Crystal record: CsMn2Bi2 (I4/mmm)

CsMn2Bi2 was modelled from CsMn2P2 (I4/mmm) by replacing P by Bi.

Quantum ESPRESSO relaxed the cell in PBE, with GBRV 1.5 ultrasoft PBE pseudopotentials, cutoffs of 45 Ry for the orbitals and 360 Ry for the density, and Gaussian smearing of 0.1 eV. That geometry also served for BLYP (VASP).

Computing times, on virtual CPUs of a shared server
Method | k-points | One run
PBE (Quantum ESPRESSO) | 9×9×9 | 3.8 min on 8 CPUs
BLYP (VASP) | 9×9×9 | not given
One run is the wall time to compute the 5-atom cell from scratch, at fixed geometry with those k-points, plus any analysis of its bands, orbitals and charges, which differs between methods.

The density of states is a broadened average over interpolated bands, and can be 20% or more from the value at the Fermi level itself. The formation energy's elemental references include antiferromagnetic fcc Mn. Bulk CsMn2Bi2 was computed with parallel spins. At its relaxed geometry under PBE, the lower of two antiparallel starts ends about 130 meV per magnetic atom lower, so the moment, gap and stability given are not the ground state's.

{"space_group": "I4/mmm (No. 139)", "abc_angstrom": [4.659, 4.659, 15.506], "angles": [90, 90, 90], "sites": [["Bi", "4e", 0, 0, 0.3539], ["Mn", "4d", 0, 0.5, 0.25], ["Cs", "2a", 0, 0, 0]]}

In PBE it is unstable against its elements.

Method | Formation energy (eV/atom) | Spin moment per atom (μB) | Volume per atom (Å³) | Density of states at E_F (states/eV per atom)
PBE | 0.087 | 1.69 | 33.66 | 0.77
BLYP | n/a | 1.61 | n/a | 0.96

It has no band gap in PBE. The machine-learned potential MACE-MPA-0 has no result, as it relaxes the crystal to another structure.